Computed properties of FeCoMn2 (Fm-3m)

FeCoMn2 was modelled from FeCoNi2 (Fm-3m; itself made from Ni3Fe by substitution) by replacing Ni by Mn.

We optimised the atoms and lattice with plane-wave PBEsol in VASP, keeping the symmetry. For comparison we relaxed it with the machine-learned potential MACE-MPA-0.

Computing times, on virtual CPUs of a shared server
Method | k-points | One run
PBEsol (VASP) | 12×12×12 | 1.9 min on 1 CPU
MACE-MPA-0 | n/a | under 1 s on 1 CPU
One run is the wall time to compute the 4-atom cell from scratch, at fixed geometry with those k-points, plus any analysis of its bands, orbitals and charges, which differs between methods.

The density of states is a broadened average over interpolated bands, and can be 20% or more from the value at the Fermi level itself. The formation energy's elemental references include antiferromagnetic fcc Mn. The Fermi velocity is from interpolated bands, which at times puts it 10 to 20% too low. Bulk FeCoMn2 was computed with parallel spins. At its relaxed geometry under PBEsol, the lower of two antiparallel starts ends about 75 meV per magnetic atom higher, and no other order was tried.

Cubic, Fm-3m (No. 225), with a = 5.578 Å
Fe 4a (0, 0, 0)
Co 4b (0, 0, 1/2)
Mn 8c (1/4, 1/4, 1/4)

At 0 K, MACE-MPA-0 finds no imaginary vibration in a supercell of 32 atoms. In PBEsol it is unstable against its elements.

Property | PBEsol | MACE-MPA-0
Formation energy (eV/atom) | 0.060 | 0.011
Spin moment per atom (μB) | 1.74 | n/a
Volume per atom (Å³) | 10.85 | 11.71
Bulk modulus (GPa) | n/a | 150
Density of states at E_F (states/eV per atom) | 0.99 | n/a
Mean Fermi velocity (10⁵ m/s) | 2.7 | n/a

It has no band gap in PBEsol, and the states at the Fermi level are mainly Mn d and Fe d.